Relaxed structures: ZrSnTe4

A uniaxial stress strained a sheet of ZrSnTe4 along a shortest lattice vector. Positive strain is tensile. The atoms and the rest of the lattice relaxed, so that the only stress is the imposed one.

A sheet of ZrSnTe4, unstable to distortion according to a learned potential, relaxed in PBE (CP2K):
6
Lattice="0 -7.2898 0 4.0113 0 0 0 0 16.5" pbc="T T F"
Te 0 -4.785 6.449
Te 2.006 -1.325 6.457
Zr 2.006 -3.645 8.25
Sn 0 0 8.25
Te 2.006 -5.964 10.043
Te 0 -2.505 10.051

A sheet of ZrSnTe4, +0.8% uniaxial strain along a shortest lattice vector, relaxed in LDA (VASP):
6
Lattice="0 -7.0722 0 3.9119 0 0 0 0 16.5" pbc="T T F"
Te 0 -4.655 6.479
Te 1.956 -1.27 6.489
Zr 1.956 -3.536 8.25
Sn 0 0 8.25
Te 1.956 -5.802 10.011
Te 0 -2.418 10.021

A sheet of ZrSnTe4, +0.8% uniaxial strain along a shortest lattice vector, relaxed in PBE (CP2K):
6
Lattice="0 -7.2748 0 4.0434 0 0 0 0 16.5" pbc="T T F"
Te 0 -4.769 6.454
Te 2.022 -1.32 6.46
Zr 2.022 -3.637 8.25
Sn 0 0 8.25
Te 2.022 -5.955 10.04
Te 0 -2.506 10.046

A sheet of ZrSnTe4, +1.6% uniaxial strain along a shortest lattice vector, relaxed in LDA (VASP):
6
Lattice="0 -7.0596 0 3.9429 0 0 0 0 16.5" pbc="T T F"
Te 0 -4.64 6.485
Te 1.971 -1.265 6.492
Zr 1.971 -3.53 8.25
Sn 0 0 8.25
Te 1.971 -5.794 10.008
Te 0 -2.42 10.015

A sheet of ZrSnTe4, +1.6% uniaxial strain along a shortest lattice vector, relaxed in PBE (CP2K):
6
Lattice="0 -7.259 0 4.0755 0 0 0 0 16.5" pbc="T T F"
Te 0 -4.752 6.46
Te 2.038 -1.315 6.462
Zr 2.038 -3.629 8.25
Sn 0 0 8.25
Te 2.038 -5.944 10.038
Te 0 -2.507 10.04

A sheet of ZrSnTe4, +2.4% uniaxial strain along a shortest lattice vector, relaxed in LDA (VASP):
6
Lattice="0 -7.0466 0 3.9739 0 0 0 0 16.5" pbc="T T F"
Te 0 -4.625 6.491
Te 1.987 -1.261 6.494
Zr 1.987 -3.523 8.25
Sn 0 0 8.25
Te 1.987 -5.786 10.006
Te 0 -2.421 10.009

A sheet of ZrSnTe4, +2.4% uniaxial strain along a shortest lattice vector, relaxed in PBE (CP2K):
6
Lattice="0 -7.2431 0 4.1076 0 0 0 0 16.5" pbc="T T F"
Te 0 -4.737 6.466
Te 2.054 -1.311 6.464
Zr 2.054 -3.622 8.25
Sn 0 0 8.25
Te 2.054 -5.932 10.036
Te 0 -2.506 10.034

A sheet of ZrSnTe4, +2.4% uniaxial strain along a shortest lattice vector, other dimensions held, relaxed in LDA (VASP):
6
Lattice="0 -7.0889 0 3.9739 0 0 0 0 16.5" pbc="T T F"
Te 0 -4.656 6.495
Te 1.987 -1.269 6.503
Zr 1.987 -3.544 8.25
Sn 0 0 8.25
Te 1.987 -5.82 9.997
Te 0 -2.433 10.005

A sheet of ZrSnTe4, +2.4% uniaxial strain along a shortest lattice vector, other dimensions held, relaxed in PBE (CP2K):
6
Lattice="0 -7.2898 0 4.1076 0 0 0 0 16.5" pbc="T T F"
Te 0 -4.77 6.47
Te 2.054 -1.321 6.472
Zr 2.054 -3.645 8.25
Sn 0 0 8.25
Te 2.054 -5.968 10.028
Te 0 -2.52 10.03
